Relaxed structures: TaSiC2

One point defect at a time was put into TaSiC2: C vacancy (next to 3 Si and 1 Ta); C vacancy (next to 1 Si and 3 Ta). The perfect cell has 32 atoms. Its lattice was held, and the atoms relaxed.

A neutral C vacancy (next to 3 Si and 1 Ta) in TaSiC2 (P63mc), 32-atom cell, relaxed in PBEsol (VASP):
{"group": "P3m1", "cell": {"a": 6.38, "c": 11.05}, "sites": [["C", "1a", 0, 0, 0.4884], ["C", "1a", 0, 0, 0.9894], ["C", "1c", "2/3", "1/3", 0.7605], ["C", "3d", 0.003, 0.5015, 0.479], ["C", "3d", 0.0144, 0.5072, 0.9899], ["C", "3d", 0.1665, 0.333, 0.7608], ["C", "3d", 0.3296, 0.1648, 0.2614], ["Si", "1a", 0, 0, 0.3131], ["Si", "1a", 0, 0, 0.8119], ["Si", "3d", 0.0008, 0.5004, 0.8135], ["Si", "3d", 0.0019, 0.501, 0.3006], ["Ta", "1b", "1/3", "2/3", 0.0952], ["Ta", "1c", "2/3", "1/3", 0.5595], ["Ta", "3d", 0.1684, 0.3368, 0.5646], ["Ta", "3d", 0.3375, 0.1688, 0.0679]]}

A neutral C vacancy (next to 1 Si and 3 Ta) in TaSiC2 (P63mc), 32-atom cell, relaxed in PBEsol (VASP):
{"group": "P3m1", "cell": {"a": 6.38, "c": 11.05}, "sites": [["C", "1a", 0, 0, 0.9783], ["C", "1b", "1/3", "2/3", 0.2617], ["C", "1c", "2/3", "1/3", 0.7588], ["C", "3d", 0.0118, 0.5059, 0.4917], ["C", "3d", 0.1692, 0.3383, 0.7572], ["C", "3d", 0.3368, 0.1684, 0.2625], ["C", "3d", 0.5008, 0.0015, 0.9867], ["Si", "1a", 0, 0, 0.3114], ["Si", "1a", 0, 0, 0.799], ["Si", "3d", 0.0012, 0.5006, 0.3159], ["Si", "3d", 0.0012, 0.5006, 0.8104], ["Ta", "1b", "1/3", "2/3", 0.068], ["Ta", "1c", "2/3", "1/3", 0.5652], ["Ta", "3d", 0.1498, 0.2996, 0.5633], ["Ta", "3d", 0.327, 0.1635, 0.0668]]}
